Relaxed structures: AgInS2

In AgInS2, one Ag atom in 8 was replaced by Sc, Y or Rh. All runs used one cell of 32 atoms, in which the atoms and the lattice relaxed.

AgInS2 (I-42d), relaxed in r2SCAN+D3(BJ):
{"group": "I-42d", "cell": {"a": 5.868, "c": 11.256}, "sites": [["Ag", "4a", 0, 0, 0], ["In", "4b", 0, 0, 0.5], ["S", "8d", 0.2392, 0.75, 0.625]]}

Sc substituting for Ag in AgInS2 (I-42d), 1 in 8, spin-polarized, relaxed in r2SCAN:
{"group": "I-4", "cell": {"a": 8.373, "c": 22.883}, "sites": [["Ag", "2a", 0, 0, 0], ["Ag", "2b", 0, 0, 0.5], ["Ag", "2c", 0, 0.5, 0.25], ["Ag", "8g", 0.2483, 0.2494, 0.8737], ["In", "4e", 0, 0, 0.2497], ["In", "4f", 0, 0.5, 0.0025], ["In", "8g", 0.2425, 0.2454, 0.1215], ["S", "8g", 0.0009, 0.7429, 0.9394], ["S", "8g", 0.0037, 0.7476, 0.4363], ["S", "8g", 0.0065, 0.2463, 0.1868], ["S", "8g", 0.0113, 0.2574, 0.6875], ["Sc", "2d", 0, 0.5, 0.75]]}

Sc substituting for Ag in AgInS2 (I-42d), 1 in 8, spin-polarized, relaxed in PBEsol (doubtful):
{"group": "I-4", "cell": {"a": 8.227, "c": 22.961}, "sites": [["Ag", "2a", 0, 0, 0], ["Ag", "2b", 0, 0, 0.5], ["Ag", "2c", 0, 0.5, 0.25], ["Ag", "8g", 0.2463, 0.2497, 0.8733], ["In", "4e", 0, 0, 0.2491], ["In", "4f", 0, 0.5, 0.0024], ["In", "8g", 0.2414, 0.2469, 0.1209], ["S", "8g", 0.0026, 0.2486, 0.4362], ["S", "8g", 0.0028, 0.2533, 0.9392], ["S", "8g", 0.003, 0.2504, 0.1872], ["S", "8g", 0.0082, 0.2581, 0.6871], ["Sc", "2d", 0, 0.5, 0.75]]}

Sc substituting for Ag in AgInS2 (I-42d), 1 in 8, spin-polarized, relaxed in r2SCAN+D3(BJ):
{"group": "I-4", "cell": {"a": 8.325, "c": 22.76}, "sites": [["Ag", "2a", 0, 0, 0], ["Ag", "2b", 0, 0, 0.5], ["Ag", "2c", 0, 0.5, 0.25], ["Ag", "8g", 0.248, 0.2497, 0.8731], ["In", "4e", 0, 0, 0.25], ["In", "4f", 0, 0.5, 0.0026], ["In", "8g", 0.2421, 0.2453, 0.1212], ["S", "8g", 0.0002, 0.2567, 0.9394], ["S", "8g", 0.0024, 0.7482, 0.4361], ["S", "8g", 0.0063, 0.2466, 0.1871], ["S", "8g", 0.0113, 0.2574, 0.6873], ["Sc", "2d", 0, 0.5, 0.75]]}

Y substituting for Ag in AgInS2 (I-42d), 1 in 8, relaxed in r2SCAN:
{"group": "I-4", "cell": {"a": 8.403, "c": 23.1}, "sites": [["Ag", "2a", 0, 0, 0], ["Ag", "2b", 0, 0, 0.5], ["Ag", "2c", 0, 0.5, 0.25], ["Ag", "8g", 0.2471, 0.7527, 0.1255], ["In", "4e", 0, 0, 0.247], ["In", "4f", 0, 0.5, 0.0004], ["In", "8g", 0.2381, 0.2513, 0.1196], ["S", "8g", 0.0004, 0.2543, 0.4381], ["S", "8g", 0.0025, 0.7443, 0.9385], ["S", "8g", 0.0061, 0.2483, 0.1869], ["S", "8g", 0.0126, 0.2441, 0.685], ["Y", "2d", 0, 0.5, 0.75]]}

Y substituting for Ag in AgInS2 (I-42d), 1 in 8, relaxed in PBEsol:
{"group": "I-4", "cell": {"a": 8.266, "c": 23.079}, "sites": [["Ag", "2a", 0, 0, 0], ["Ag", "2b", 0, 0, 0.5], ["Ag", "2c", 0, 0.5, 0.25], ["Ag", "8g", 0.2448, 0.2496, 0.8739], ["In", "4e", 0, 0, 0.2457], ["In", "4f", 0, 0.5, 0.0005], ["In", "8g", 0.2376, 0.2526, 0.1192], ["S", "8g", 0.0006, 0.2519, 0.9387], ["S", "8g", 0.002, 0.2541, 0.1864], ["S", "8g", 0.0061, 0.2505, 0.4381], ["S", "8g", 0.0103, 0.2436, 0.6844], ["Y", "2d", 0, 0.5, 0.75]]}

Y substituting for Ag in AgInS2 (I-42d), 1 in 8, relaxed in r2SCAN+D3(BJ):
{"group": "I-4", "cell": {"a": 8.356, "c": 22.961}, "sites": [["Ag", "2a", 0, 0, 0], ["Ag", "2b", 0, 0, 0.5], ["Ag", "2c", 0, 0.5, 0.25], ["Ag", "8g", 0.2469, 0.2476, 0.8738], ["In", "4e", 0, 0, 0.2472], ["In", "4f", 0, 0.5, 0.0004], ["In", "8g", 0.2378, 0.2515, 0.1192], ["S", "8g", 0.0016, 0.7449, 0.9386], ["S", "8g", 0.0019, 0.2538, 0.4381], ["S", "8g", 0.0062, 0.2492, 0.1868], ["S", "8g", 0.0129, 0.2445, 0.6845], ["Y", "2d", 0, 0.5, 0.75]]}

Rh substituting for Ag in AgInS2 (I-42d), 1 in 8, spin-polarized, relaxed in r2SCAN:
{"group": "I-4", "cell": {"a": 8.322, "c": 22.528}, "sites": [["Ag", "2a", 0, 0, 0], ["Ag", "2b", 0, 0, 0.5], ["Ag", "2c", 0, 0.5, 0.25], ["Ag", "8g", 0.243, 0.7485, 0.6268], ["In", "4e", 0, 0, 0.25], ["In", "4f", 0, 0.5, 0.0022], ["In", "8g", 0.2469, 0.748, 0.8742], ["Rh", "2d", 0, 0.5, 0.75], ["S", "8g", 0.0043, 0.7425, 0.9381], ["S", "8g", 0.0049, 0.2443, 0.187], ["S", "8g", 0.0051, 0.747, 0.4356], ["S", "8g", 0.0072, 0.2579, 0.6926]]}

Rh substituting for Ag in AgInS2 (I-42d), 1 in 8, spin-polarized, relaxed in PBEsol (doubtful):
{"group": "I-4", "cell": {"a": 8.175, "c": 22.596}, "sites": [["Ag", "2a", 0, 0, 0], ["Ag", "2b", 0, 0, 0.5], ["Ag", "2c", 0, 0.5, 0.25], ["Ag", "8g", 0.2429, 0.7487, 0.6271], ["In", "4e", 0, 0, 0.2509], ["In", "4f", 0, 0.5, 0.0023], ["In", "8g", 0.2468, 0.7468, 0.8741], ["Rh", "2d", 0, 0.5, 0.75], ["S", "8g", 0.0001, 0.7461, 0.938], ["S", "8g", 0.001, 0.7511, 0.4355], ["S", "8g", 0.0018, 0.2661, 0.6933], ["S", "8g", 0.0019, 0.2474, 0.1872]]}

Rh substituting for Ag in AgInS2 (I-42d), 1 in 8, spin-polarized, relaxed in r2SCAN+D3(BJ):
{"group": "I-4", "cell": {"a": 8.279, "c": 22.396}, "sites": [["Ag", "2a", 0, 0, 0], ["Ag", "2b", 0, 0, 0.5], ["Ag", "2c", 0, 0.5, 0.25], ["Ag", "8g", 0.2427, 0.7486, 0.6269], ["In", "4e", 0, 0, 0.2501], ["In", "4f", 0, 0.5, 0.0022], ["In", "8g", 0.2469, 0.7481, 0.8742], ["Rh", "2d", 0, 0.5, 0.75], ["S", "8g", 0.0037, 0.743, 0.9381], ["S", "8g", 0.0043, 0.2446, 0.187], ["S", "8g", 0.0048, 0.7475, 0.4356], ["S", "8g", 0.0069, 0.258, 0.6925]]}
